LiNaAg2Se2 (P-3m1)

LiNaAg2Se2 was modelled from KNaAg2Se2 (P-3m1) by replacing K by Li.

The geometry is from HSE06 (VASP, 520 eV cutoff) under symmetry constraints. Values from r2SCAN (VASP) and the machine-learned potential PET-OMAD-S follow a separate relaxation.

Computing times, on virtual CPUs of a shared Intel Xeon server
Method | k-points | One run
HSE06 (VASP) | 4×4×2 | not given
r2SCAN (VASP) | 7×7×3 | not given
SCAN (GPAW) | 7×7×3 | 76 s on 2 CPUs
MS-PBEl (VASP) | 7×7×3 | not given
M05-2X (VASP) | 4×4×2 | not given
PET-OMAD-S | n/a | under 1 s on 1 CPU
One run is the wall time to compute the 6-atom cell from scratch, at fixed geometry with those k-points, plus any analysis of its bands, orbitals and charges, which differs between methods. Semilocal runs correct the energies, forces and stresses of HSE06 (VASP) for a coarse k-mesh, and a single run's time leaves them out.

An atom moved by 1.0 Å as the cell relaxed, so its bonds may not be those that it was built with. A machine-learned potential finds that this structure, once disturbed, distorts and gains at least 22 meV per atom. The HSE06 k-mesh is coarse, which can put its gap about 0.05 eV off.

data_LiNaAg2Se2
_symmetry_space_group_name_H-M 'P-3m1'
_symmetry_Int_Tables_number 164
_cell_length_a 4.462
_cell_length_b 4.462
_cell_length_c 7.269
_cell_angle_alpha 90
_cell_angle_beta 90
_cell_angle_gamma 120
loop_
_atom_site_label
_atom_site_fract_x
_atom_site_fract_y
_atom_site_fract_z
Na1 0 0 0.5
Li1 0 0 0
Se1 0.6667 0.3333 0.2462
Ag1 0.3333 0.6667 0.1606

Property | Method and value
Band gap (eV) | HSE06 gives 0.93, r2SCAN gives 0.57
Formation energy (eV/atom) | HSE06 gives −0.698, r2SCAN gives −0.693, PET-OMAD-S gives −0.571
Volume per atom (Å³) | HSE06 gives 20.89, r2SCAN gives 20.53, PET-OMAD-S gives 19.88
Harmonic-mean electron mass (m_e) | r2SCAN gives 0.089

In HSE06 the gap is direct; the valence edge is mainly Se p and Ag d; the conduction edge is mainly Se s and Ag s. M05-2X typically makes a semiconductor's gap 2.1 eV too wide. The hybrid M05-2X in the program VASP disagrees on the band gap, giving 3.64 eV. Local-orbital LDA in the program SIESTA disagrees on the band gap, giving 0.00 eV.

At 0 K, PBEsol in the program Quantum ESPRESSO finds it unstable against strain.